Relaxed structures: WMo3S4Se4

One point defect at a time was put into WMo3S4Se4: Se-on-S antisite (site 2 of 2); Se vacancy (next to 3 Mo). The perfect cell has 36 atoms. Its lattice was held, and the atoms relaxed.

WMo3S4Se4 (P-6m2), relaxed in HSE06+D3 (VASP):
{"group": "P-6m2", "cell": {"a": 3.199, "c": 25.566}, "sites": [["Mo", "1a", 0, 0, 0], ["Mo", "2i", "2/3", "1/3", 0.241], ["S", "2g", 0, 0, 0.1818], ["S", "2i", "2/3", "1/3", 0.0597], ["Se", "2g", 0, 0, 0.3069], ["Se", "2i", "2/3", "1/3", 0.434], ["W", "1b", 0, 0, 0.5]]}

WMo3S4Se4 (P-6m2), relaxed in rev-vdW-DF2 (VASP):
{"group": "P-6m2", "cell": {"a": 3.234, "c": 25.404}, "sites": [["Mo", "1a", 0, 0, 0], ["Mo", "2i", "2/3", "1/3", 0.2401], ["S", "2g", 0, 0, 0.1797], ["S", "2i", "2/3", "1/3", 0.0609], ["Se", "2g", 0, 0, 0.3075], ["Se", "2i", "2/3", "1/3", 0.4325], ["W", "1b", 0, 0, 0.5]]}

A neutral Se-on-S antisite (site 2 of 2) in WMo3S4Se4 (P-6m2), 36-atom cell, relaxed in HSE06+D3 (VASP):
{"group": "P31m", "cell": {"a": 5.541, "c": 25.566}, "sites": [["Mo", "1a", 0, 0, 0.0011], ["Mo", "2b", "1/3", "2/3", 0.0012], ["Mo", "3c", 0, 0.3333, 0.2413], ["Mo", "3c", 0, 0.3373, 0.7574], ["S", "1a", 0, 0, 0.1821], ["S", "2b", "1/3", "2/3", 0.1821], ["S", "2b", "1/3", "2/3", 0.8167], ["S", "3c", 0, 0.3332, 0.0609], ["S", "3c", 0, 0.3338, 0.9415], ["Se", "1a", 0, 0, 0.3072], ["Se", "1a", 0, 0, 0.6926], ["Se", "1a", 0, 0, 0.8228], ["Se", "2b", "1/3", "2/3", 0.3072], ["Se", "2b", "1/3", "2/3", 0.6912], ["Se", "3c", 0, 0.3332, 0.5654], ["Se", "3c", 0, 0.3334, 0.4334], ["W", "1a", 0, 0, 0.4994], ["W", "2b", "1/3", "2/3", 0.4994]]}

A neutral Se-on-S antisite (site 2 of 2) in WMo3S4Se4 (P-6m2), 36-atom cell, relaxed in rev-vdW-DF2 (VASP):
{"group": "P31m", "cell": {"a": 5.602, "c": 25.404}, "sites": [["Mo", "1a", 0, 0, 0.0011], ["Mo", "2b", "1/3", "2/3", 0.0013], ["Mo", "3c", 0, 0.3333, 0.2404], ["Mo", "3c", 0, 0.3374, 0.7582], ["S", "1a", 0, 0, 0.1801], ["S", "2b", "1/3", "2/3", 0.18], ["S", "2b", "1/3", "2/3", 0.8186], ["S", "3c", 0, 0.3331, 0.0621], ["S", "3c", 0, 0.334, 0.9403], ["Se", "1a", 0, 0, 0.3078], ["Se", "1a", 0, 0, 0.692], ["Se", "1a", 0, 0, 0.825], ["Se", "2b", "1/3", "2/3", 0.3078], ["Se", "2b", "1/3", "2/3", 0.6904], ["Se", "3c", 0, 0.3332, 0.5668], ["Se", "3c", 0, 0.3334, 0.4319], ["W", "1a", 0, 0, 0.4993], ["W", "2b", "1/3", "2/3", 0.4994]]}

A neutral Se-on-S antisite (site 2 of 2) in WMo3S4Se4 (P-6m2), 36-atom cell, relaxed in r2SCAN+D3(BJ) (VASP):
{"group": "P31m", "cell": {"a": 5.602, "c": 25.38}, "sites": [["Mo", "1a", 0, 0, 0.0011], ["Mo", "2b", "1/3", "2/3", 0.0013], ["Mo", "3c", 0, 0.3333, 0.2405], ["Mo", "3c", 0, 0.3375, 0.7582], ["S", "1a", 0, 0, 0.1806], ["S", "2b", "1/3", "2/3", 0.1806], ["S", "2b", "1/3", "2/3", 0.8181], ["S", "3c", 0, 0.3332, 0.0617], ["S", "3c", 0, 0.3339, 0.9408], ["Se", "1a", 0, 0, 0.3072], ["Se", "1a", 0, 0, 0.6927], ["Se", "1a", 0, 0, 0.8242], ["Se", "2b", "1/3", "2/3", 0.3071], ["Se", "2b", "1/3", "2/3", 0.6911], ["Se", "3c", 0, 0.3332, 0.5659], ["Se", "3c", 0, 0.3334, 0.4328], ["W", "1a", 0, 0, 0.4993], ["W", "2b", "1/3", "2/3", 0.4994]]}

A neutral Se vacancy (next to 3 Mo) in WMo3S4Se4 (P-6m2), 36-atom cell, relaxed in HSE06+D3 (VASP):
{"group": "P31m", "cell": {"a": 5.541, "c": 25.566}, "sites": [["Mo", "1a", 0, 0, 0], ["Mo", "2b", "1/3", "2/3", 0], ["Mo", "3c", 0, 0.3283, 0.7581], ["Mo", "3c", 0, "1/3", 0.2413], ["S", "1a", 0, 0, 0.182], ["S", "1a", 0, 0, 0.8165], ["S", "2b", "1/3", "2/3", 0.182], ["S", "2b", "1/3", "2/3", 0.8172], ["S", "3c", 0, 0.3333, 0.9403], ["S", "3c", 0, 0.3334, 0.0597], ["Se", "1a", 0, 0, 0.3072], ["Se", "2b", "1/3", "2/3", 0.3072], ["Se", "2b", "1/3", "2/3", 0.692], ["Se", "3c", 0, 0.3327, 0.5668], ["Se", "3c", 0, 0.3335, 0.4347], ["W", "1a", 0, 0, 0.5006], ["W", "2b", "1/3", "2/3", 0.5008]]}

A neutral Se vacancy (next to 3 Mo) in WMo3S4Se4 (P-6m2), 36-atom cell, relaxed in rev-vdW-DF2 (VASP):
{"group": "P31m", "cell": {"a": 5.602, "c": 25.404}, "sites": [["Mo", "1a", 0, 0, 0.9999], ["Mo", "2b", "1/3", "2/3", 0.9999], ["Mo", "3c", 0, 0.3291, 0.7593], ["Mo", "3c", 0, 0.3333, 0.2403], ["S", "1a", 0, 0, 0.1799], ["S", "1a", 0, 0, 0.8188], ["S", "2b", "1/3", "2/3", 0.1799], ["S", "2b", "1/3", "2/3", 0.8195], ["S", "3c", 0, 0.3332, 0.939], ["S", "3c", 0, 0.3334, 0.0608], ["Se", "1a", 0, 0, 0.3078], ["Se", "2b", "1/3", "2/3", 0.3078], ["Se", "2b", "1/3", "2/3", 0.6917], ["Se", "3c", 0, 0.3327, 0.5681], ["Se", "3c", 0, 0.3335, 0.4332], ["W", "1a", 0, 0, 0.5005], ["W", "2b", "1/3", "2/3", 0.5007]]}

A neutral Se vacancy (next to 3 Mo) in WMo3S4Se4 (P-6m2), 36-atom cell, relaxed in r2SCAN+D3(BJ) (VASP):
{"group": "P31m", "cell": {"a": 5.602, "c": 25.38}, "sites": [["Mo", "1a", 0, 0, 0.0001], ["Mo", "2b", "1/3", "2/3", 0], ["Mo", "3c", 0, 0.3289, 0.7589], ["Mo", "3c", 0, 0.3333, 0.2405], ["S", "1a", 0, 0, 0.1806], ["S", "1a", 0, 0, 0.8178], ["S", "2b", "1/3", "2/3", 0.1806], ["S", "2b", "1/3", "2/3", 0.8187], ["S", "3c", 0, 0.3332, 0.9396], ["S", "3c", 0, 0.3334, 0.0605], ["Se", "1a", 0, 0, 0.3072], ["Se", "2b", "1/3", "2/3", 0.3072], ["Se", "2b", "1/3", "2/3", 0.692], ["Se", "3c", 0, 0.3327, 0.5673], ["Se", "3c", 0, 0.3335, 0.4341], ["W", "1a", 0, 0, 0.5006], ["W", "2b", "1/3", "2/3", 0.5008]]}
